Relaxed structures: ScNi2Ge2

In ScNi2Ge2, one Sc atom in 5 was replaced by Y or Hf. All runs used one cell of 25 atoms, in which the atoms and the lattice relaxed.

ScNi2Ge2 (I4/mmm), relaxed in r2SCAN (VASP):
{"group": "I4/mmm", "cell": {"a": 3.895, "c": 9.811}, "sites": [["Ge", "4e", 0, 0, 0.3767], ["Ni", "4d", 0, 0.5, 0.25], ["Sc", "2a", 0, 0, 0]]}

Y substituting for Sc in ScNi2Ge2 (I4/mmm), 1 in 5, relaxed in r2SCAN (VASP):
{"group": "I4/m", "cell": {"a": 8.786, "c": 9.781}, "sites": [["Ge", "4e", 0, 0, 0.3753], ["Ge", "16i", 0.1006, 0.3024, 0.1248], ["Ni", "4d", 0, 0.5, 0.25], ["Ni", "16i", 0.1001, 0.7999, 0.2499], ["Sc", "8h", 0.1007, 0.2989, 0.5], ["Y", "2a", 0, 0, 0]]}

Y substituting for Sc in ScNi2Ge2 (I4/mmm), 1 in 5, relaxed in PBEsol (Quantum ESPRESSO):
{"group": "I4/m", "cell": {"a": 8.708, "c": 9.782}, "sites": [["Ge", "4e", 0, 0, 0.3765], ["Ge", "16i", 0.1008, 0.3024, 0.1237], ["Ni", "4d", 0, 0.5, 0.25], ["Ni", "16i", 0.0999, 0.8, 0.2497], ["Sc", "8h", 0.1008, 0.299, 0.5], ["Y", "2a", 0, 0, 0]]}

Hf substituting for Sc in ScNi2Ge2 (I4/mmm), 1 in 5, relaxed in r2SCAN (VASP):
{"group": "I4/m", "cell": {"a": 8.662, "c": 9.839}, "sites": [["Ge", "4e", 0, 0, 0.3778], ["Ge", "16i", 0.101, 0.2999, 0.1224], ["Hf", "2a", 0, 0, 0], ["Ni", "4d", 0, 0.5, 0.25], ["Ni", "16i", 0.0988, 0.8011, 0.2489], ["Sc", "8h", 0.0993, 0.3012, 0.5]]}

Hf substituting for Sc in ScNi2Ge2 (I4/mmm), 1 in 5, relaxed in PBEsol (Quantum ESPRESSO):
{"group": "I4/m", "cell": {"a": 8.586, "c": 9.859}, "sites": [["Ge", "4e", 0, 0, 0.3789], ["Ge", "16i", 0.1014, 0.3005, 0.1212], ["Hf", "2a", 0, 0, 0], ["Ni", "4d", 0, 0.5, 0.25], ["Ni", "16i", 0.0988, 0.8011, 0.2485], ["Sc", "8h", 0.0995, 0.3009, 0.5]]}
